Relaxed structures: Gd2O3

In Gd2O3, every Gd atom was replaced by Sc, Ga, Y or La. Each began in the structure of Gd2O3, and the atoms and the lattice relaxed within its symmetry.

Gd2O3 (P-4m2), spin-polarized, relaxed in r2SCAN (VASP):
{"group": "P-4m2", "cell": {"a": 3.816, "c": 5.6}, "sites": [["Gd", "2g", 0, 0.5, 0.215], ["O", "1a", 0, 0, 0], ["O", "1b", 0.5, 0.5, 0], ["O", "1d", 0, 0, 0.5]]}

Sc2O3 (P-4m2), unstable to distortion according to a learned potential, relaxed in PBEsol (VASP):
{"group": "P-4m2", "cell": {"a": 3.51, "c": 5.119}, "sites": [["O", "1a", 0, 0, 0], ["O", "1b", 0.5, 0.5, 0], ["O", "1d", 0, 0, 0.5], ["Sc", "2g", 0, 0.5, 0.2084]]}

Ga2O3 (P-4m2), unstable to distortion according to a learned potential, relaxed in PBEsol (VASP):
{"group": "P-4m2", "cell": {"a": 3.413, "c": 4.848}, "sites": [["Ga", "2g", 0, 0.5, 0.2025], ["O", "1a", 0, 0, 0], ["O", "1b", 0.5, 0.5, 0], ["O", "1d", 0, 0, 0.5]]}

Y2O3 (P-4m2), relaxed in PBEsol (VASP):
{"group": "P-4m2", "cell": {"a": 3.74, "c": 5.475}, "sites": [["O", "1a", 0, 0, 0], ["O", "1b", 0.5, 0.5, 0], ["O", "1d", 0, 0, 0.5], ["Y", "2g", 0, 0.5, 0.2121]]}

La2O3 (P-4m2), relaxed in PBEsol (VASP):
{"group": "P-4m2", "cell": {"a": 3.95, "c": 5.809}, "sites": [["La", "2g", 0, 0.5, 0.2195], ["O", "1a", 0, 0, 0], ["O", "1b", 0.5, 0.5, 0], ["O", "1d", 0, 0, 0.5]]}

La2O3 (P-4m2), relaxed in r2SCAN (VASP):
{"group": "P-4m2", "cell": {"a": 3.985, "c": 5.868}, "sites": [["La", "2g", 0, 0.5, 0.2183], ["O", "1a", 0, 0, 0], ["O", "1b", 0.5, 0.5, 0], ["O", "1d", 0, 0, 0.5]]}

La2O3 (P-4m2), held on the lattice of Gd2O3, relaxed in PBEsol (VASP):
{"group": "P-4m2", "cell": {"a": 3.787, "c": 5.55}, "sites": [["La", "2g", 0, 0.5, 0.2305], ["O", "1a", 0, 0, 0], ["O", "1b", 0.5, 0.5, 0], ["O", "1d", 0, 0, 0.5]]}
